Relaxed structures: C7H7BrN2O

In C7H7BrN2O, every Br atom was replaced by Cl or I. Each began in the structure of C7H7BrN2O, and the atoms and the lattice relaxed within its symmetry.

C7H7BrN2O (P-1), relaxed in r2SCAN+D3(BJ) (our DFT code):
{"group": "P-1", "cell": {"a": 7.162, "b": 7.686, "c": 8.241, "alpha": 66.29, "beta": 66.49, "gamma": 71.87}, "sites": [["Br", "2i", 0.1571, 0.3664, 0.698], ["C", "2i", 0.1779, 0.1657, 0.1934], ["C", "2i", 0.1948, 0.1593, 0.3575], ["C", "2i", 0.2404, 0.994, 0.1532], ["C", "2i", 0.2701, 0.9869, 0.4768], ["C", "2i", 0.3208, 0.7652, 0.0148], ["C", "2i", 0.3269, 0.8194, 0.4326], ["C", "2i", 0.3696, 0.6676, 0.1978], ["H", "2i", 0.1172, 0.297, 0.0998], ["H", "2i", 0.1446, 0.2896, 0.396], ["H", "2i", 0.2105, 0.0702, 0.8899], ["H", "2i", 0.2781, 0.5553, 0.2932], ["H", "2i", 0.2824, 0.9816, 0.6051], ["H", "2i", 0.3807, 0.6792, 0.5192], ["H", "2i", 0.4659, 0.393, 0.8241], ["N", "2i", 0.2468, 0.9581, 0.002], ["N", "2i", 0.3103, 0.8269, 0.2728], ["O", "2i", 0.3442, 0.6948, 0.8993]]}

C7H7BrN2O (P-1), relaxed in rVV10 (our DFT code):
{"group": "P-1", "cell": {"a": 7.168, "b": 7.734, "c": 8.243, "alpha": 66.67, "beta": 66.16, "gamma": 71.19}, "sites": [["Br", "2i", 0.1583, 0.3727, 0.7004], ["C", "2i", 0.179, 0.1668, 0.1986], ["C", "2i", 0.1974, 0.1583, 0.3637], ["C", "2i", 0.2394, 0.9955, 0.1561], ["C", "2i", 0.2716, 0.9842, 0.4821], ["C", "2i", 0.3183, 0.7681, 0.013], ["C", "2i", 0.3267, 0.8168, 0.4359], ["C", "2i", 0.3667, 0.6675, 0.1968], ["H", "2i", 0.1183, 0.2997, 0.1061], ["H", "2i", 0.1492, 0.2884, 0.4039], ["H", "2i", 0.2088, 0.0749, 0.8907], ["H", "2i", 0.2719, 0.558, 0.2913], ["H", "2i", 0.2849, 0.9765, 0.6116], ["H", "2i", 0.3784, 0.6755, 0.5225], ["H", "2i", 0.4675, 0.3976, 0.8251], ["N", "2i", 0.2441, 0.9613, 0.003], ["N", "2i", 0.3088, 0.8262, 0.2748], ["O", "2i", 0.3422, 0.6991, 0.8942]]}

C7H7BrN2O (P-1), relaxed in vdW-DF3-opt2 (Quantum ESPRESSO):
{"group": "P-1", "cell": {"a": 7.083, "b": 7.672, "c": 8.216, "alpha": 66.3, "beta": 66.25, "gamma": 72.2}, "sites": [["Br", "2i", 0.1569, 0.369, 0.6975], ["C", "2i", 0.1764, 0.1673, 0.1942], ["C", "2i", 0.1938, 0.1606, 0.3596], ["C", "2i", 0.2398, 0.9953, 0.1529], ["C", "2i", 0.2701, 0.9875, 0.4792], ["C", "2i", 0.3206, 0.7658, 0.0126], ["C", "2i", 0.3277, 0.8191, 0.4342], ["C", "2i", 0.371, 0.6678, 0.1961], ["H", "2i", 0.1137, 0.3005, 0.0999], ["H", "2i", 0.1423, 0.2923, 0.3996], ["H", "2i", 0.2092, 0.0748, 0.8855], ["H", "2i", 0.2782, 0.5521, 0.2942], ["H", "2i", 0.2826, 0.9814, 0.6099], ["H", "2i", 0.3814, 0.6769, 0.5226], ["H", "2i", 0.46, 0.3924, 0.8274], ["N", "2i", 0.2463, 0.9596, 0.9999], ["N", "2i", 0.3106, 0.827, 0.2729], ["O", "2i", 0.3437, 0.6947, 0.8955]]}

C7H7ClN2O (P-1), relaxed in rVV10 (our DFT code):
{"group": "P-1", "cell": {"a": 6.997, "b": 7.605, "c": 8.208, "alpha": 65.56, "beta": 66.3, "gamma": 69.98}, "sites": [["C", "2i", 0.1795, 0.1827, 0.1923], ["C", "2i", 0.1968, 0.1713, 0.36], ["C", "2i", 0.2368, 0.0064, 0.1538], ["C", "2i", 0.2684, 0.9897, 0.484], ["C", "2i", 0.3051, 0.7729, 0.0181], ["C", "2i", 0.3207, 0.8178, 0.4414], ["C", "2i", 0.3554, 0.6668, 0.2047], ["Cl", "2i", 0.1684, 0.3666, 0.6928], ["H", "2i", 0.1202, 0.3213, 0.0958], ["H", "2i", 0.1482, 0.3043, 0.3988], ["H", "2i", 0.206, 0.0924, 0.8841], ["H", "2i", 0.2541, 0.56, 0.3021], ["H", "2i", 0.2803, 0.9801, 0.6154], ["H", "2i", 0.3682, 0.6706, 0.5326], ["H", "2i", 0.4752, 0.4067, 0.8159], ["N", "2i", 0.2387, 0.973, 0.0009], ["N", "2i", 0.3032, 0.8301, 0.2782], ["O", "2i", 0.3216, 0.7014, 0.9031]]}

C7H7ClN2O (P-1), relaxed in vdW-DF3-opt2 (Quantum ESPRESSO):
{"group": "P-1", "cell": {"a": 6.925, "b": 7.565, "c": 8.173, "alpha": 65.04, "beta": 66.08, "gamma": 70.85}, "sites": [["C", "2i", 0.1744, 0.1824, 0.1888], ["C", "2i", 0.1915, 0.1731, 0.3563], ["C", "2i", 0.2363, 0.0055, 0.151], ["C", "2i", 0.2672, 0.9931, 0.481], ["C", "2i", 0.3087, 0.7701, 0.0177], ["C", "2i", 0.3232, 0.8203, 0.4395], ["C", "2i", 0.3623, 0.6671, 0.2037], ["Cl", "2i", 0.1649, 0.3628, 0.6911], ["H", "2i", 0.1117, 0.3208, 0.0908], ["H", "2i", 0.1383, 0.3078, 0.3948], ["H", "2i", 0.205, 0.0918, 0.8791], ["H", "2i", 0.2649, 0.5523, 0.3059], ["H", "2i", 0.2789, 0.9851, 0.6135], ["H", "2i", 0.3745, 0.6724, 0.5324], ["H", "2i", 0.4644, 0.3997, 0.8204], ["N", "2i", 0.2399, 0.9705, 0.9984], ["N", "2i", 0.3059, 0.8306, 0.2764], ["O", "2i", 0.3256, 0.6967, 0.9039]]}

C7H7IN2O (P-1), relaxed in rVV10 (our DFT code):
{"group": "P-1", "cell": {"a": 7.609, "b": 8.03, "c": 8.315, "alpha": 66.96, "beta": 63.44, "gamma": 70.83}, "sites": [["C", "2i", 0.1843, 0.1411, 0.2143], ["C", "2i", 0.2006, 0.1327, 0.3779], ["C", "2i", 0.2508, 0.979, 0.1633], ["C", "2i", 0.2781, 0.9667, 0.4874], ["C", "2i", 0.3391, 0.808, 0.4332], ["C", "2i", 0.3457, 0.7652, 0.0058], ["C", "2i", 0.3888, 0.6675, 0.187], ["H", "2i", 0.1224, 0.2681, 0.1283], ["H", "2i", 0.1508, 0.2571, 0.4222], ["H", "2i", 0.2212, 0.0552, 0.9021], ["H", "2i", 0.2912, 0.9584, 0.6153], ["H", "2i", 0.3015, 0.5576, 0.2803], ["H", "2i", 0.3964, 0.6738, 0.5119], ["H", "2i", 0.4513, 0.3904, 0.8401], ["I", "2i", 0.1356, 0.3808, 0.7182], ["N", "2i", 0.262, 0.948, 0.0075], ["N", "2i", 0.3236, 0.8175, 0.2732], ["O", "2i", 0.38, 0.7026, 0.8805]]}

C7H7IN2O (P-1), relaxed in vdW-DF3-opt2 (Quantum ESPRESSO):
{"group": "P-1", "cell": {"a": 7.534, "b": 7.981, "c": 8.292, "alpha": 66.95, "beta": 63.37, "gamma": 71.27}, "sites": [["C", "2i", 0.184, 0.1431, 0.2119], ["C", "2i", 0.1989, 0.1353, 0.3762], ["C", "2i", 0.2517, 0.9805, 0.1611], ["C", "2i", 0.2759, 0.9695, 0.4867], ["C", "2i", 0.3376, 0.81, 0.4328], ["C", "2i", 0.3473, 0.7654, 0.0049], ["C", "2i", 0.3896, 0.669, 0.1864], ["H", "2i", 0.1219, 0.2712, 0.1244], ["H", "2i", 0.148, 0.2611, 0.4208], ["H", "2i", 0.2233, 0.0575, 0.8979], ["H", "2i", 0.2879, 0.9616, 0.6164], ["H", "2i", 0.3015, 0.5563, 0.2811], ["H", "2i", 0.3946, 0.6744, 0.5132], ["H", "2i", 0.4479, 0.3883, 0.8408], ["I", "2i", 0.1366, 0.3781, 0.7165], ["N", "2i", 0.2648, 0.9489, 0.0047], ["N", "2i", 0.3234, 0.819, 0.2722], ["O", "2i", 0.3815, 0.7012, 0.8803]]}
